Relaxed structures: MgPtHgSi

Superlattices of MgPtHgSi and MgPtTlSi were built with (0001) interfaces. Each has n planes of Hg and then n of Tl, and n was varied. Each stands free: its atoms and lattice relaxed, so the two kinds of layer share one in-plane lattice. The two pure crystals are given unstrained, in the same structure.

Mg2Pt2TlHgSi2 (P3m1), 2 + 2 superlattice, unstable to distortion according to a learned potential, relaxed in PBE (VASP):
{"group": "P3m1", "cell": {"a": 4.198, "c": 21.834}, "sites": [["Hg", "1a", 0, 0, 0.8042], ["Hg", "1c", "2/3", "1/3", 0.0205], ["Mg", "1a", 0, 0, 0.4405], ["Mg", "1a", 0, 0, 0.9523], ["Mg", "1c", "2/3", "1/3", 0.1686], ["Mg", "1c", "2/3", "1/3", 0.7306], ["Pt", "1a", 0, 0, 0.0958], ["Pt", "1a", 0, 0, 0.6715], ["Pt", "1c", "2/3", "1/3", 0.3789], ["Pt", "1c", "2/3", "1/3", 0.887], ["Si", "1b", "1/3", "2/3", 0.1002], ["Si", "1b", "1/3", "2/3", 0.3754], ["Si", "1b", "1/3", "2/3", 0.6569], ["Si", "1b", "1/3", "2/3", 0.8794], ["Tl", "1a", 0, 0, 0.2769], ["Tl", "1c", "2/3", "1/3", 0.5615]]}

Mg2Pt2TlHgSi2 (P3m1), 3 + 3 superlattice, unstable to distortion according to a learned potential, relaxed in PBE (VASP):
{"group": "P3m1", "cell": {"a": 4.204, "c": 32.657}, "sites": [["Hg", "1a", 0, 0, 0.8601], ["Hg", "1c", "2/3", "1/3", 0.0032], ["Hg", "1c", "2/3", "1/3", 0.7145], ["Mg", "1a", 0, 0, 0.2839], ["Mg", "1a", 0, 0, 0.6645], ["Mg", "1a", 0, 0, 0.9581], ["Mg", "1c", "2/3", "1/3", 0.1022], ["Mg", "1c", "2/3", "1/3", 0.4695], ["Mg", "1c", "2/3", "1/3", 0.8138], ["Pt", "1a", 0, 0, 0.0532], ["Pt", "1a", 0, 0, 0.4293], ["Pt", "1a", 0, 0, 0.7713], ["Pt", "1c", "2/3", "1/3", 0.2415], ["Pt", "1c", "2/3", "1/3", 0.6253], ["Pt", "1c", "2/3", "1/3", 0.9136], ["Si", "1b", "1/3", "2/3", 0.0564], ["Si", "1b", "1/3", "2/3", 0.2392], ["Si", "1b", "1/3", "2/3", 0.4258], ["Si", "1b", "1/3", "2/3", 0.615], ["Si", "1b", "1/3", "2/3", 0.7652], ["Si", "1b", "1/3", "2/3", 0.909], ["Tl", "1a", 0, 0, 0.1737], ["Tl", "1a", 0, 0, 0.5514], ["Tl", "1c", "2/3", "1/3", 0.3603]]}
